Relaxed structures: Bi4Te3SSe2

A uniaxial stress strained Bi4Te3SSe2 along [001]. Positive strain is tensile. Indices refer to the conventional cell of the ordered crystal (Pm). The atoms and the rest of the lattice relaxed, so that the only stress is the imposed one.

Bi4Te3SSe2 (Pm), relaxed in PBE+D3(BJ) (VASP):
{"group": "Pm", "cell": {"a": 7.359, "b": 4.249, "c": 10.056, "beta": 104.29}, "sites": [["Bi", "1a", 0.4133, 0, 0.2176], ["Bi", "1a", 0.6012, 0, 0.7867], ["Bi", "1b", 0.0887, 0.5, 0.7903], ["Bi", "1b", 0.902, 0.5, 0.2211], ["S", "1a", 0.7832, 0, 0.3585], ["Se", "1b", 0.2972, 0.5, 0.3725], ["Se", "1b", 0.7112, 0.5, 0.6295], ["Te", "1a", 0.0021, 0, 0.013], ["Te", "1a", 0.1982, 0, 0.6094], ["Te", "1b", 0.5028, 0.5, 0.0015]]}

Bi4Te3SSe2 (Pm), -1% uniaxial strain along [001], relaxed in PBE+D3(BJ) (VASP):
{"group": "Pm", "cell": {"a": 7.372, "b": 4.264, "c": 9.953, "beta": 104.25}, "sites": [["Bi", "1a", 0.4136, 0, 0.2184], ["Bi", "1a", 0.6019, 0, 0.7854], ["Bi", "1b", 0.0883, 0.5, 0.7896], ["Bi", "1b", 0.9014, 0.5, 0.2224], ["S", "1a", 0.7824, 0, 0.3606], ["Se", "1b", 0.2971, 0.5, 0.3737], ["Se", "1b", 0.7117, 0.5, 0.6271], ["Te", "1a", 0.002, 0, 0.0136], ["Te", "1a", 0.1986, 0, 0.6082], ["Te", "1b", 0.503, 0.5, 0.001]]}

Bi4Te3SSe2 (Pm), -2% uniaxial strain along [001], relaxed in PBE+D3(BJ) (VASP):
{"group": "Pm", "cell": {"a": 7.382, "b": 4.28, "c": 9.853, "beta": 104.19}, "sites": [["Bi", "1a", 0.414, 0, 0.2191], ["Bi", "1a", 0.6026, 0, 0.7841], ["Bi", "1b", 0.0879, 0.5, 0.7888], ["Bi", "1b", 0.9009, 0.5, 0.2236], ["S", "1a", 0.7818, 0, 0.3626], ["Se", "1b", 0.2973, 0.5, 0.3747], ["Se", "1b", 0.7121, 0.5, 0.625], ["Te", "1a", 0.0016, 0, 0.0144], ["Te", "1a", 0.1986, 0, 0.607], ["Te", "1b", 0.5033, 0.5, 0.0006]]}

Bi4Te3SSe2 (Pm), -3% uniaxial strain along [001], relaxed in PBE+D3(BJ) (VASP):
{"group": "Pm", "cell": {"a": 7.397, "b": 4.297, "c": 9.752, "beta": 104.18}, "sites": [["Bi", "1a", 0.4145, 0, 0.2198], ["Bi", "1a", 0.6032, 0, 0.7829], ["Bi", "1b", 0.0873, 0.5, 0.7882], ["Bi", "1b", 0.9004, 0.5, 0.2249], ["S", "1a", 0.7811, 0, 0.3645], ["Se", "1b", 0.2975, 0.5, 0.3755], ["Se", "1b", 0.7124, 0.5, 0.6229], ["Te", "1a", 0.0013, 0, 0.0151], ["Te", "1a", 0.1987, 0, 0.6061], ["Te", "1b", 0.5036, 0.5, 0.0001]]}

Bi4Te3SSe2 (Pm), -3% uniaxial strain along [001], other dimensions held, relaxed in PBE+D3(BJ) (VASP):
{"group": "Pm", "cell": {"a": 7.348, "b": 4.249, "c": 9.752, "beta": 103.89}, "sites": [["Bi", "1a", 0.413, 0, 0.2187], ["Bi", "1a", 0.6032, 0, 0.7812], ["Bi", "1b", 0.0886, 0.5, 0.7891], ["Bi", "1b", 0.9002, 0.5, 0.2263], ["S", "1a", 0.78, 0, 0.3668], ["Se", "1b", 0.297, 0.5, 0.3768], ["Se", "1b", 0.7139, 0.5, 0.6208], ["Te", "1a", 0.0008, 0, 0.0154], ["Te", "1a", 0.1991, 0, 0.605], ["Te", "1b", 0.5042, 0.5, 0.9999]]}
